Relaxed structures: Si3N4

One point defect at a time was put into Si3N4: N vacancy (site 1 of 2); H interstitial; Li interstitial. The perfect cell has 28 atoms. Its lattice was held, and the atoms relaxed.

A neutral H interstitial in Si3N4 (P63/m), 28-atom cell, spin-polarized, relaxed in PBE (VASP):
{"group": "P3", "cell": {"a": 7.66, "c": 5.852}, "sites": [["H", "1b", "1/3", "2/3", 0.2906], ["N", "1b", "1/3", "2/3", 0.1044], ["N", "1b", "1/3", "2/3", 0.5747], ["N", "1c", "2/3", "1/3", 0.329], ["N", "1c", "2/3", "1/3", 0.8294], ["N", "3d", 0.0305, 0.7028, 0.3301], ["N", "3d", 0.0317, 0.7004, 0.8287], ["N", "3d", 0.3307, 0.0333, 0.0783], ["N", "3d", 0.3314, 0.0324, 0.58], ["Si", "3d", 0.1694, 0.7764, 0.0786], ["Si", "3d", 0.1752, 0.773, 0.5794], ["Si", "3d", 0.407, 0.1748, 0.3299], ["Si", "3d", 0.4073, 0.1764, 0.8285]]}

A neutral Li interstitial in Si3N4 (P63/m), 28-atom cell, spin-polarized, relaxed in PBE (VASP):
{"group": "P-3", "cell": {"a": 7.66, "c": 5.852}, "sites": [["Li", "1a", 0, 0, 0], ["N", "2d", "1/3", "2/3", 0.3717], ["N", "2d", "1/3", "2/3", 0.8751], ["N", "6g", 0.0312, 0.7005, 0.6242], ["N", "6g", 0.0313, 0.7095, 0.1235], ["Si", "6g", 0.1754, 0.7676, 0.8726], ["Si", "6g", 0.1759, 0.7696, 0.3752]]}
